Relaxed structures: SnBiInTe4

Biaxial strain was applied to a sheet of SnBiInTe4 in its plane. Positive strain is tensile. Only the atoms relaxed in the strained cells.

A sheet of SnBiInTe4, -0.75% biaxial strain in its plane, relaxed in PBE (GPAW):
7
Lattice="4.3676 0 0 -2.1838 3.7824 0 0 0 24.2846" pbc="T T F"
Te 0 0 6.689
In 0 2.522 8.139
Te 2.184 1.261 10.131
Sn 0 0 12.014
Te 0 2.522 13.911
Bi 2.184 1.261 16.013
Te 0 0 17.75

A sheet of SnBiInTe4, +0.75% biaxial strain in its plane, relaxed in PBE (GPAW):
7
Lattice="4.4336 0 0 -2.2168 3.8396 0 0 0 24.2846" pbc="T T F"
Te 0 0 6.772
In 0 2.56 8.189
Te 2.217 1.28 10.169
Sn 0 0 12.017
Te 0 2.56 13.884
Bi 2.217 1.28 15.956
Te 0 0 17.66

A sheet of SnBiInTe4, +1.5% biaxial strain in its plane, relaxed in PBE (GPAW):
7
Lattice="4.4666 0 0 -2.2333 3.8682 0 0 0 24.2846" pbc="T T F"
Te 0 0 6.813
In 0 2.579 8.215
Te 2.233 1.289 10.189
Sn 0 0 12.017
Te 0 2.579 13.87
Bi 2.233 1.289 15.927
Te 0 0 17.614
